Crystal record: Y4HfCN4 (I4/m)

This crystal was derived from Y4HfN5 (I4) by replacing 20% of the N by C in an ordered pattern.

r2SCAN: meta-GGA DFT (VASP), gave the structure
PBEsol: plane-wave DFT (VASP), relaxed for itself
PET-OMat-S: machine-learned potential, relaxed for itself
GAM: plane-wave DFT (VASP), relaxed for itself

Computing times, on virtual CPUs of a shared Intel Xeon server
Method | k-points | One run
r2SCAN (VASP) | 8×8×8 | 2.6 min on 8 CPUs
PBEsol (VASP) | 8×8×8 | 4.2 min on 2 CPUs
GAM (VASP) | 8×8×8 | 2.9 min on 4 CPUs
PET-OMat-S | n/a | under 1 s on 1 CPU
One run is the wall time to compute the 10-atom cell from scratch, at fixed geometry with those k-points, plus any analysis of its bands, orbitals and charges, which differs between methods.

The formation energy's elemental references include diamond-cubic C. GAM is a nonseparable gradient functional of the Minnesota family, made for molecules, including those with transition metals. The density of states is a broadened average over interpolated bands, and can be 20% or more from the value at the Fermi level itself.

data_Y4HfCN4
_symmetry_space_group_name_H-M 'I4/m'
_symmetry_Int_Tables_number 87
_cell_length_a 7.678
_cell_length_b 7.678
_cell_length_c 4.826
_cell_angle_alpha 90
_cell_angle_beta 90
_cell_angle_gamma 90
loop_
_atom_site_label
_atom_site_fract_x
_atom_site_fract_y
_atom_site_fract_z
C1 0 0 0
N1 0.4066 0.2148 0
Y1 0.1016 0.2995 0
Hf1 0 0 0.5

Formation energy (eV/atom): r2SCAN gives −1.771, PBEsol gives −1.637, PET-OMat-S gives −1.550, GAM gives −0.839
Volume per atom (Å³): r2SCAN gives 14.23, PBEsol gives 13.86, PET-OMat-S gives 14.29, GAM gives 14.46
Bulk modulus (GPa): PET-OMat-S gives 163
Density of states within 0.4 eV of E_F (states/eV per atom): r2SCAN gives 0.09, PBEsol gives 0.14, GAM gives 0.13

It has no band gap in r2SCAN, and the states at the Fermi level are mainly Y d, N p and C p.

At 0 K, PET-OMat-S finds it unstable, with imaginary vibration at the zone centre (down to 127i cm⁻¹). Its r2SCAN energy of mixing from Y4HfN5 and Y4HfC5 in the I4/m structure is −67 meV/atom.